Relaxed structures: MnIr3

In MnIr3, every Mn atom was replaced by Zr or Hf. Each began in the structure of MnIr3, and the atoms and the lattice relaxed within its symmetry.

MnIr3 (Pm-3m), spin-polarized, relaxed in LDA (GPAW):
{"group": "Pm-3m", "cell": {"a": 3.738}, "sites": [["Ir", "3c", 0, 0.5, 0.5], ["Mn", "1a", 0, 0, 0]]}

MnIr3 (Pm-3m), spin-polarized, relaxed in rMS-RPBEl (VASP):
{"group": "Pm-3m", "cell": {"a": 3.784}, "sites": [["Ir", "3c", 0, 0.5, 0.5], ["Mn", "1a", 0, 0, 0]]}

MnIr3 (Pm-3m), spin-polarized, relaxed in HSE06 (our DFT code) (doubtful):
{"group": "Pm-3m", "cell": {"a": 3.833}, "sites": [["Ir", "3c", 0, 0.5, 0.5], ["Mn", "1a", 0, 0, 0]]}

ZrIr3 (Pm-3m), relaxed in rMS-RPBEl (VASP):
{"group": "Pm-3m", "cell": {"a": 3.939}, "sites": [["Ir", "3c", 0, 0.5, 0.5], ["Zr", "1a", 0, 0, 0]]}

ZrIr3 (Pm-3m), relaxed in HSE06 (our DFT code):
{"group": "Pm-3m", "cell": {"a": 3.937}, "sites": [["Ir", "3c", 0, 0.5, 0.5], ["Zr", "1a", 0, 0, 0]]}

HfIr3 (Pm-3m), relaxed in rMS-RPBEl (VASP):
{"group": "Pm-3m", "cell": {"a": 3.921}, "sites": [["Hf", "1a", 0, 0, 0], ["Ir", "3c", 0, 0.5, 0.5]]}
